Computed properties of MgHg3S2Te2 (Pm)

MgHg3S2Te2 was derived from MgZn3S2Te2 (Pm; itself made from ZnS by substitution) by replacing Zn by Hg.

Method
Our DFT code relaxed the cell in r2SCAN, with our DFT code's soft PAW datasets, plane waves to 500 eV, Gaussian smearing of 0.02 eV. That geometry also served for the hybrid HSE06 (VASP). A copy was also relaxed with PBEsol (our DFT code).

Computing times, on virtual CPUs of a shared Intel Xeon server
Method | k-points | One run
r2SCAN (our DFT code) | 4×7×4 | 3.4 min on 2 CPUs
PBEsol (our DFT code) | 4×7×4 | 3.8 min on 1 CPU
mBJ (VASP) | 4×7×4 | not given
HSE06 (VASP) | 2×4×2 | not given
HISS+SOC (our DFT code) | 3×4×3 | 6.4 min on 16 CPUs
One run is the wall time to compute the 8-atom cell from scratch, at fixed geometry with those k-points, plus any analysis of its bands, orbitals and charges, which differs between methods. Semilocal runs correct the energies, forces and stresses of HISS+SOC (our DFT code) for a coarse k-mesh, and a single run's time leaves them out.

Spin-orbit coupling is left out of the properties listed below, though the crystal holds Hg and Te. The formation energy's elemental references include the S8 molecule.

Structure
data_MgHg3S2Te2
_symmetry_space_group_name_H-M 'Pm'
_symmetry_Int_Tables_number 6
_cell_length_a 7.189
_cell_length_b 4.405
_cell_length_c 7.55
_cell_angle_alpha 90
_cell_angle_beta 90.26
_cell_angle_gamma 90
loop_
_atom_site_label
_atom_site_fract_x
_atom_site_fract_y
_atom_site_fract_z
Mg1 0.47 0 0.6333
S1 0.3842 0 0.3218
S2 0.885 0.5 0.1849
Hg1 0.9801 0.5 0.8606
Hg2 0.0261 0 0.3262
Hg3 0.5269 0.5 0.1777
Te1 0.3712 0.5 0.8345
Te2 0.8566 0 0.6609

Properties
Method | Band gap (eV) | Formation energy (eV/atom) | Volume per atom (Å³) | Bulk modulus (GPa)
r2SCAN | 0.02 | −0.428 | 29.89 | n/a
HSE06 | 0.42 | n/a | n/a | n/a
PBEsol | 0.00 | −0.342 | 29.13 | 46

The r2SCAN gap is so narrow that the bands may be crossed or inverted.

Stability
At 0 K, r2SCAN finds no imaginary vibration at the zone centre, though the machine-learned potential PET-OMAD-S finds a vibration that is very soft or unstable.